Relaxed structures: W

In pure W, a fraction x of the W atoms was replaced by Ag. Every composition used one cell of 4 atoms, and the atoms and the lattice relaxed.

AgW (Pm-3m), relaxed in PBEsol (VASP):
{"group": "Pm-3m", "cell": {"a": 3.176}, "sites": [["Ag", "1b", 0.5, 0.5, 0.5], ["W", "1a", 0, 0, 0]]}
